Crystal record: W3Cr (Cmmm)

The starting structure is a calculated one from the Alexandria database (agm003163929).

Method
We optimised the atoms and lattice with plane-wave r2SCAN in our DFT code, keeping the symmetry. We then ran PBEsol+SOC (VASP) on the result. For comparison we relaxed it with the hybrid HSE06 (our DFT code) and PBEsol (our DFT code).

Computing times, on virtual CPUs of a shared AMD EPYC server
Method | k-points | One run
r2SCAN (our DFT code) | 15×15×4 | 36 s on 1 CPU
r2SCAN (VASP) | 15×15×4 | not given
PBEsol (our DFT code) | 15×15×4 | 28 s on 1 CPU
PBEsol+SOC (VASP) | 15×15×4 | not given
r2SCAN-L (VASP) | 15×15×4 | not given
r2SCAN+rVV10 (our DFT code) | 15×15×4 | 48 s on 1 CPU
HISS (our DFT code) | 12×12×3 | 83 s on 2 CPUs
HSE06 (our DFT code) | 12×12×3 | 77 s on 2 CPUs
RPA@r2SCAN (VASP) | n/a | not given
PBEsol+DMFT (w2dynamics) | 16×16×6 | not given
One run is the wall time to compute the 4-atom cell from scratch, at fixed geometry with those k-points, plus any analysis of its bands, orbitals and charges, which differs between methods. The RPA's time for a cell covers about twenty starts of its program, on the primitive cell and several k-meshes, which count as one run. DMFT's k-points and times are for primitive cells, which can have fewer atoms, and one run covers its bands and all the iterations of its loop.

The properties listed below are for a state with no moment on Cr. HSE06 tends to make a metal's bands too wide and its moments too large, so a GGA is often nearer to measurement. The density of states is a broadened average over interpolated bands, and can be 20% or more from the value at the Fermi level itself.

Structure
{"space_group": "Cmmm (No. 65)", "abc_angstrom": [3.111, 4.428, 8.658], "angles": [90, 90, 90], "sites": [["Cr", "2d", 0, 0, 0.5], ["W", "2a", 0, 0, 0], ["W", "4l", 0, 0.5, 0.262]]}

Stability
At 0 K, r2SCAN finds no imaginary vibration at the zone centre. In r2SCAN it is unstable against its elements. The RPA's numerical error is about 5 meV per atom in a crystal with a clear gap and 15 in one without, or at times three times that, so it doesn't resolve smaller differences. Its formation energies count from magnetic elements whose own energies can be 0.1 to 0.2 eV per atom off. In RPA@r2SCAN (VASP), at the r2SCAN geometry, this crystal's formation energy from the elements is 0.060 eV/atom.

Properties
Formation energy (eV/atom): r2SCAN gives 0.142, HSE06 gives 0.331, PBEsol gives 0.077
Volume per atom (Å³): r2SCAN gives 14.91, HSE06 gives 14.81, PBEsol gives 14.69
Bulk modulus (GPa): PBEsol gives 306
Density of states at E_F (states/eV per atom): r2SCAN gives 0.50, HSE06 gives 0.37, PBEsol gives 0.60, PBEsol+SOC gives 0.60
Shear modulus (GPa): PBEsol gives 146
Debye temperature from elasticity (K): PBEsol gives 398
Highest phonon at Γ (cm⁻¹): r2SCAN gives 297, HSE06 gives 306, PBEsol gives 295

It has no band gap in r2SCAN, and the states at the Fermi level are mainly W d and Cr d. It has none in HISS or HSE06 either. The machine-learned potential SevenNet-l3i5 disagrees on the shear modulus, giving 79 GPa. Dynamical mean-field theory (PBEsol+DMFT in w2dynamics; U = 4.5 eV and J = 0.7 eV on Cr d) describes the paramagnet at 600 K. Such results depend on U and J. The paramagnet is a Fermi liquid. It has a mass enhancement of 1.1 and no large unscreened d moment.